Orthorhombic In9GaPb2 from first principles

In9GaPb2 was built from In9GaSn2 (Pmmm) by replacing Sn by Pb.

How was it computed?
We optimised the atoms and lattice with plane-wave PBEsol in VASP, keeping the symmetry.

Computing times, on virtual CPUs of a shared Intel Xeon server
Method | k-points | One run
PBEsol (VASP) | 7×6×2 | not given
r2SCAN (GPAW) | 7×6×2 | 6.3 min on 8 CPUs
mBEEF (VASP) | 7×6×2 | not given
One run is the wall time to compute the 12-atom cell from scratch, at fixed geometry with those k-points, plus any analysis of its bands, orbitals and charges, which differs between methods.

The density of states is a broadened average over interpolated bands, and can be 20% or more from the value at the Fermi level itself. A review of the runs doubts the density of states from PBEsol (VASP), r2SCAN (GPAW) and mBEEF (VASP), as the k-mesh, or the interpolation on it, may be too coarse.

What does the calculation predict?
Property | PBEsol
Formation energy (eV/atom) | 0.011
Volume per atom (Å³) | 25.85
Density of states within 0.4 eV of E_F (states/eV per atom) | 0.40

It has no band gap in PBEsol, and the states at the Fermi level are mainly In p and In s. With 9×8×3 k-points in place of 7×6×2, PBEsol gives a density of states within 0.4 eV of E_F of 0.47 states/eV per atom.

What is known of its stability?
The machine-learned potential PET-OMAD-S relaxes the crystal into a higher symmetry, or very nearly so.

Where are the atoms?
The crystal is orthorhombic (Pmmm). Its primitive cell in fractional coordinates:
a, b, c = 4.799, 5.063, 12.769 Å; α, β, γ = 90°, 90°, 90°
Ga 0 0.5 0.5
In 0 0 0
In 0.5 0 0.5
In 0.5 0.5 0
In 0 0 0.3447
In 0 0 0.6553
In 0.5 0 0.1716
In 0.5 0 0.8284
In 0.5 0.5 0.3498
In 0.5 0.5 0.6502
Pb 0 0.5 0.1749
Pb 0 0.5 0.8251